Relaxed structures: CrPd5Te

Hydrostatic pressure was applied to CrPd5Te. The atoms and the lattice relaxed at each pressure.

CrPd5Te (P4/mmm), spin-polarized, relaxed in PBEsol (VASP):
{"group": "P4/mmm", "cell": {"a": 3.915, "c": 7.47}, "sites": [["Cr", "1a", 0, 0, 0], ["Pd", "1c", 0.5, 0.5, 0], ["Pd", "4i", 0, 0.5, 0.256], ["Te", "1d", 0.5, 0.5, 0.5]]}

CrPd5Te (P4/mmm), at 4 GPa, spin-polarized, relaxed in r2SCAN (VASP):
{"group": "P4/mmm", "cell": {"a": 3.94, "c": 7.428}, "sites": [["Cr", "1a", 0, 0, 0], ["Pd", "1c", 0.5, 0.5, 0], ["Pd", "4i", 0, 0.5, 0.2598], ["Te", "1d", 0.5, 0.5, 0.5]]}

CrPd5Te (P4/mmm), at 4 GPa, spin-polarized, relaxed in PBEsol (VASP):
{"group": "P4/mmm", "cell": {"a": 3.882, "c": 7.416}, "sites": [["Cr", "1a", 0, 0, 0], ["Pd", "1c", 0.5, 0.5, 0], ["Pd", "4i", 0, 0.5, 0.2567], ["Te", "1d", 0.5, 0.5, 0.5]]}

CrPd5Te (P4/mmm), at 8 GPa, spin-polarized, relaxed in r2SCAN (VASP):
{"group": "P4/mmm", "cell": {"a": 3.908, "c": 7.379}, "sites": [["Cr", "1a", 0, 0, 0], ["Pd", "1c", 0.5, 0.5, 0], ["Pd", "4i", 0, 0.5, 0.2602], ["Te", "1d", 0.5, 0.5, 0.5]]}

CrPd5Te (P4/mmm), at 8 GPa, spin-polarized, relaxed in PBEsol (VASP):
{"group": "P4/mmm", "cell": {"a": 3.853, "c": 7.369}, "sites": [["Cr", "1a", 0, 0, 0], ["Pd", "1c", 0.5, 0.5, 0], ["Pd", "4i", 0, 0.5, 0.2572], ["Te", "1d", 0.5, 0.5, 0.5]]}

CrPd5Te (P4/mmm), at 16 GPa, spin-polarized, relaxed in r2SCAN (VASP):
{"group": "P4/mmm", "cell": {"a": 3.854, "c": 7.295}, "sites": [["Cr", "1a", 0, 0, 0], ["Pd", "1c", 0.5, 0.5, 0], ["Pd", "4i", 0, 0.5, 0.2608], ["Te", "1d", 0.5, 0.5, 0.5]]}

CrPd5Te (P4/mmm), at 16 GPa, spin-polarized, relaxed in PBEsol (VASP):
{"group": "P4/mmm", "cell": {"a": 3.804, "c": 7.288}, "sites": [["Cr", "1a", 0, 0, 0], ["Pd", "1c", 0.5, 0.5, 0], ["Pd", "4i", 0, 0.5, 0.2579], ["Te", "1d", 0.5, 0.5, 0.5]]}
